Computed properties of Ta2W2Co (I4/mmm)

Ta2W2Co was modelled from Ta2W2Ru (I4/mmm) by replacing Ru by Co.

Our DFT code relaxed the cell in r2SCAN, with our DFT code's soft PAW datasets, plane waves to 500 eV, Gaussian smearing of 0.1 eV. A copy was also relaxed with the hybrid HSE06 (our DFT code), PBEsol (our DFT code) and the machine-learned potential PET-OMat-S.

Computing times, on virtual CPUs of a shared AMD EPYC server
Method | k-points | One run
r2SCAN (our DFT code) | 11×11×11 | 92 s on 1 CPU
PBEsol (our DFT code) | 11×11×11 | 60 s on 1 CPU
r2SCAN+SOC (VASP) | 11×11×11 | not given
r2SCAN+rVV10 (VASP) | 11×11×11 | not given
HSE06 (our DFT code) | 9×9×9 | 58 s on 12 CPUs
PET-OMat-S | n/a | under 1 s on 1 CPU
PBEsol+DMFT (w2dynamics) | 12×12×12 | not given
One run is the wall time to compute the 5-atom cell from scratch, at fixed geometry with those k-points, plus any analysis of its bands, orbitals and charges, which differs between methods. DMFT's k-points and times are for primitive cells, which can have fewer atoms, and one run covers its bands and all the iterations of its loop.

r2SCAN tends to overstate a metal's moments. HSE06 tends to make a metal's bands too wide and its moments too large, so a GGA is often nearer to measurement. The density of states is a broadened average over interpolated bands, and can be 20% or more from the value at the Fermi level itself. Bulk Ta2W2Co was computed with parallel spins. At its relaxed geometry under PBEsol, the lower of two antiparallel starts ends about 25 meV per magnetic atom lower, so the moment, gap and stability given are not the ground state's. That test may not hold for r2SCAN, which finds much larger moments.

Property | r2SCAN | HSE06 | PBEsol | PET-OMat-S
Formation energy (eV/atom) | −0.100 | −0.175 | −0.061 | −0.079
Spin moment per atom (μB) | 0.35 | 0.36 | 0.14 | n/a
Volume per atom (Å³) | 15.82 | 15.90 | 15.37 | 15.92
Bulk modulus (GPa) | 249 | 249 | 248 | 234
Density of states at E_F (states/eV per atom) | 0.47 | 0.35 | 0.92 | n/a
Shear modulus (GPa) | 106 | 118 | 87 | 78

It has no band gap in r2SCAN, and the states at the Fermi level are mainly Ta d and W d. It has none in HSE06 either. Dynamical mean-field theory (PBEsol+DMFT in w2dynamics; U = 7.3 eV and J = 0.88 eV on Co d) describes the paramagnet at 600 K. Such results depend on U and J. The paramagnet is a metal whose quasiparticles are damped, so its mass enhancement is rough. It has a mass enhancement of 1.7 and unscreened d moments of up to 0.8 μB.

At 0 K, PBEsol finds no imaginary vibration at the zone centre.

data_Ta2W2Co
_symmetry_space_group_name_H-M 'I4/mmm'
_symmetry_Int_Tables_number 139
_cell_length_a 3.167
_cell_length_b 3.167
_cell_length_c 15.773
_cell_angle_alpha 90
_cell_angle_beta 90
_cell_angle_gamma 90
loop_
_atom_site_label
_atom_site_fract_x
_atom_site_fract_y
_atom_site_fract_z
Co1 0 0 0
Ta1 0 0 0.405
W1 0 0 0.2014